Relaxed structures: SnCdO2

Hydrostatic pressure was applied to SnCdO2. The atoms and the lattice relaxed at each pressure.

SnCdO2 (P4mm), at 1.5 GPa, relaxed in PBE+D3(BJ) (VASP):
{"group": "P4mm", "cell": {"a": 3.944, "c": 4.177}, "sites": [["Cd", "1a", 0, 0, 0.2506], ["O", "2c", 0, 0.5, 0.9944], ["Sn", "1b", 0.5, 0.5, 0.7605]]}

SnCdO2 (P4mm), at 3 GPa, relaxed in PBE+D3(BJ) (VASP):
{"group": "P4mm", "cell": {"a": 3.931, "c": 4.058}, "sites": [["Cd", "1a", 0, 0, 0.26], ["O", "2c", 0, 0.5, 0.9932], ["Sn", "1b", 0.5, 0.5, 0.7537]]}

SnCdO2 (P4mm), at 4.5 GPa, relaxed in PBE+D3(BJ) (VASP):
{"group": "P4mm", "cell": {"a": 3.924, "c": 3.953}, "sites": [["Cd", "1a", 0, 0, 0.268], ["O", "2c", 0, 0.5, 0.9922], ["Sn", "1b", 0.5, 0.5, 0.7477]]}

SnCdO2 (P4mm), at 6 GPa, relaxed in PBE+D3(BJ) (VASP):
{"group": "P4mm", "cell": {"a": 3.922, "c": 3.855}, "sites": [["Cd", "1a", 0, 0, 0.275], ["O", "2c", 0, 0.5, 0.9914], ["Sn", "1b", 0.5, 0.5, 0.7423]]}
